Trigonal In2Ga2AlN5 from first principles

In2Ga2AlN5 was derived from In2Ga2AlP5 (R3m; itself made from GaP by substitution) by replacing P by N.

Structure relaxed by PBEsol in the program VASP. Relaxed separately: the machine-learned potential PET-OMat-S.

Computing times, on virtual CPUs of a shared server
Method | k-points | One run
PBEsol (VASP) | 8×8×2 | 3.7 min on 1 CPU
PET-OMat-S | n/a | under 1 s on 1 CPU
One run is the wall time to compute the 10-atom cell from scratch, at fixed geometry with those k-points, plus any analysis of its bands, orbitals and charges, which differs between methods.

Trigonal, R3m (No. 160, hexagonal axes), with a = 3.296 Å, c = 40.769 Å
Al 3a (0, 0, 0.6025)
N 3a (0, 0, 0.0444), 3a (0, 0, 0.4522), 3a (0, 0, 0.8475), 3a (0, 0, 0.2556), 3a (0, 0, 0.6487)
Ga 3a (0, 0, 0.9974), 3a (0, 0, 0.8005)
In 3a (0, 0, 0.3990), 3a (0, 0, 0.2022)

Al has 4 N at 1.88 to 1.98 Å; In has 4 N at 2.09 to 2.18 Å; Ga has 4 N at 1.92 to 2.00 Å.

Property | Method and value
Band gap (eV) | PBEsol gives 0.47
Formation energy (eV/atom) | PBEsol gives −0.469, PET-OMat-S gives −0.392
Volume per atom (Å³) | PBEsol gives 12.78, PET-OMat-S gives 13.21
Bulk modulus (GPa) | PET-OMat-S gives 145
Harmonic-mean electron mass (m_e) | PBEsol gives 0.088
Harmonic-mean hole mass (m_e) | PBEsol gives 0.28

In PBEsol the gap is direct; the valence edge is mainly N p; the conduction edge is mainly N s and Ga s.

At 0 K, PET-OMat-S finds no imaginary vibration in a supercell of 40 atoms.